Relaxed structures: TiRhNiAl

In TiRhNiAl, every Rh atom was replaced by Ag or Au. Each began in the structure of TiRhNiAl, and the atoms and the lattice relaxed within its symmetry.

TiRhNiAl (F-43m), relaxed in PBEsol (our DFT code):
{"group": "F-43m", "cell": {"a": 5.959}, "sites": [["Al", "4b", 0, 0, 0.5], ["Ni", "4c", 0.25, 0.25, 0.25], ["Rh", "4d", 0.25, 0.25, 0.75], ["Ti", "4a", 0, 0, 0]]}

TiRhNiAl (F-43m), relaxed in optB88-vdW (VASP):
{"group": "F-43m", "cell": {"a": 6.016}, "sites": [["Al", "4b", 0, 0, 0.5], ["Ni", "4c", 0.25, 0.25, 0.25], ["Rh", "4d", 0.25, 0.25, 0.75], ["Ti", "4a", 0, 0, 0]]}

TiRhNiAl (F-43m), relaxed in BEEF-vdW (VASP):
{"group": "F-43m", "cell": {"a": 6.039}, "sites": [["Al", "4b", 0, 0, 0.5], ["Ni", "4c", 0.25, 0.25, 0.25], ["Rh", "4d", 0.25, 0.25, 0.75], ["Ti", "4a", 0, 0, 0]]}

TiRhNiAl (F-43m), relaxed in r2SCAN+rVV10 (our DFT code):
{"group": "F-43m", "cell": {"a": 5.967}, "sites": [["Al", "4b", 0, 0, 0.5], ["Ni", "4c", 0.25, 0.25, 0.25], ["Rh", "4d", 0.25, 0.25, 0.75], ["Ti", "4a", 0, 0, 0]]}

TiAgNiAl (F-43m), relaxed in r2SCAN (our DFT code):
{"group": "F-43m", "cell": {"a": 6.138}, "sites": [["Ag", "4d", 0.25, 0.25, 0.75], ["Al", "4b", 0, 0, 0.5], ["Ni", "4c", 0.25, 0.25, 0.25], ["Ti", "4a", 0, 0, 0]]}

TiAgNiAl (F-43m), relaxed in PBEsol (our DFT code):
{"group": "F-43m", "cell": {"a": 6.11}, "sites": [["Ag", "4d", 0.25, 0.25, 0.75], ["Al", "4b", 0, 0, 0.5], ["Ni", "4c", 0.25, 0.25, 0.25], ["Ti", "4a", 0, 0, 0]]}

TiAgNiAl (F-43m), relaxed in optB88-vdW (VASP):
{"group": "F-43m", "cell": {"a": 6.174}, "sites": [["Ag", "4d", 0.25, 0.25, 0.75], ["Al", "4b", 0, 0, 0.5], ["Ni", "4c", 0.25, 0.25, 0.25], ["Ti", "4a", 0, 0, 0]]}

TiAgNiAl (F-43m), relaxed in BEEF-vdW (VASP):
{"group": "F-43m", "cell": {"a": 6.208}, "sites": [["Ag", "4d", 0.25, 0.25, 0.75], ["Al", "4b", 0, 0, 0.5], ["Ni", "4c", 0.25, 0.25, 0.25], ["Ti", "4a", 0, 0, 0]]}

TiAgNiAl (F-43m), relaxed in r2SCAN+rVV10 (our DFT code):
{"group": "F-43m", "cell": {"a": 6.12}, "sites": [["Ag", "4d", 0.25, 0.25, 0.75], ["Al", "4b", 0, 0, 0.5], ["Ni", "4c", 0.25, 0.25, 0.25], ["Ti", "4a", 0, 0, 0]]}

TiAuNiAl (F-43m), relaxed in PBEsol (our DFT code):
{"group": "F-43m", "cell": {"a": 6.128}, "sites": [["Al", "4b", 0, 0, 0.5], ["Au", "4d", 0.25, 0.25, 0.75], ["Ni", "4c", 0.25, 0.25, 0.25], ["Ti", "4a", 0, 0, 0]]}

TiAuNiAl (F-43m), relaxed in optB88-vdW (VASP):
{"group": "F-43m", "cell": {"a": 6.194}, "sites": [["Al", "4b", 0, 0, 0.5], ["Au", "4d", 0.25, 0.25, 0.75], ["Ni", "4c", 0.25, 0.25, 0.25], ["Ti", "4a", 0, 0, 0]]}

TiAuNiAl (F-43m), relaxed in BEEF-vdW (VASP):
{"group": "F-43m", "cell": {"a": 6.221}, "sites": [["Al", "4b", 0, 0, 0.5], ["Au", "4d", 0.25, 0.25, 0.75], ["Ni", "4c", 0.25, 0.25, 0.25], ["Ti", "4a", 0, 0, 0]]}

TiAuNiAl (F-43m), relaxed in r2SCAN+rVV10 (our DFT code):
{"group": "F-43m", "cell": {"a": 6.136}, "sites": [["Al", "4b", 0, 0, 0.5], ["Au", "4d", 0.25, 0.25, 0.75], ["Ni", "4c", 0.25, 0.25, 0.25], ["Ti", "4a", 0, 0, 0]]}

TiAgNiAl (F-43m), held on the lattice of TiRhNiAl, spin-polarized, relaxed in r2SCAN (our DFT code):
{"group": "F-43m", "cell": {"a": 5.981}, "sites": [["Ag", "4d", 0.25, 0.25, 0.75], ["Al", "4b", 0, 0, 0.5], ["Ni", "4c", 0.25, 0.25, 0.25], ["Ti", "4a", 0, 0, 0]]}

TiAgNiAl (F-43m), held on the lattice of TiRhNiAl, spin-polarized, relaxed in PBEsol (our DFT code):
{"group": "F-43m", "cell": {"a": 5.959}, "sites": [["Ag", "4d", 0.25, 0.25, 0.75], ["Al", "4b", 0, 0, 0.5], ["Ni", "4c", 0.25, 0.25, 0.25], ["Ti", "4a", 0, 0, 0]]}

TiAgNiAl (F-43m), held on the lattice of TiRhNiAl, spin-polarized, relaxed in optB88-vdW (VASP):
{"group": "F-43m", "cell": {"a": 6.016}, "sites": [["Ag", "4d", 0.25, 0.25, 0.75], ["Al", "4b", 0, 0, 0.5], ["Ni", "4c", 0.25, 0.25, 0.25], ["Ti", "4a", 0, 0, 0]]}

TiAgNiAl (F-43m), held on the lattice of TiRhNiAl, spin-polarized, relaxed in BEEF-vdW (VASP):
{"group": "F-43m", "cell": {"a": 6.039}, "sites": [["Ag", "4d", 0.25, 0.25, 0.75], ["Al", "4b", 0, 0, 0.5], ["Ni", "4c", 0.25, 0.25, 0.25], ["Ti", "4a", 0, 0, 0]]}

TiAgNiAl (F-43m), held on the lattice of TiRhNiAl, spin-polarized, relaxed in r2SCAN+rVV10 (our DFT code):
{"group": "F-43m", "cell": {"a": 5.967}, "sites": [["Ag", "4d", 0.25, 0.25, 0.75], ["Al", "4b", 0, 0, 0.5], ["Ni", "4c", 0.25, 0.25, 0.25], ["Ti", "4a", 0, 0, 0]]}
